Computed properties of Ca4Nb2O9 (P-3m1)

This crystal was derived from Ba4Nb2O9 (P-3m1) by replacing Ba by Ca.

VASP relaxed the cell in r2SCAN, with PBE PAW potentials (O, Ca_sv, Nb_sv), a 520 eV cutoff, Gaussian smearing of 0.02 eV. A copy was also relaxed with PBE (VASP) and the machine-learned potential SevenNet-l3i5.

Computing times, on virtual CPUs of a shared server
Method | k-points | One run
r2SCAN (VASP) | 5×5×3 | 3.4 min on 2 CPUs
PBE (VASP) | 5×5×3 | 3.4 min on 1 CPU
SCAN (VASP) | 5×5×3 | 7.9 min on 1 CPU
SevenNet-l3i5 | n/a | 1.6 s on 1 CPU
One run is the wall time to compute the 15-atom cell from scratch, at fixed geometry with those k-points, plus any analysis of its bands, orbitals and charges, which differs between methods.

A machine-learned potential finds that this structure, once disturbed, distorts and gains at least 122 meV per atom.

The crystal is trigonal, P-3m1 (No. 164), with a = 5.660 Å, c = 7.633 Å. Its sites are O 6i (0.1649, 0.3299, 0.293), 3e (0, 1/2, 0); Nb 2d (1/3, 2/3, 0.181); Ca 1b (0, 0, 1/2), 1a (0, 0, 0), 2d (2/3, 1/3, 0.235). Nb has 6 O at 1.86 to 2.14 Å.

Method | Band gap (eV) | Formation energy (eV/atom) | Volume per atom (Å³) | Harmonic-mean electron mass (m_e)
r2SCAN | 3.53 | −3.128 | 14.12 | 0.869
PBE | 3.04 | −2.864 | 14.47 | 0.876
SevenNet-l3i5 | n/a | −2.764 | 14.70 | n/a

In r2SCAN the gap is nearly direct; the valence edge is mainly O p; the conduction edge is mainly Nb d.

At 0 K, SevenNet-l3i5 finds it unstable, with imaginary vibration at the zone centre (down to 215i cm⁻¹).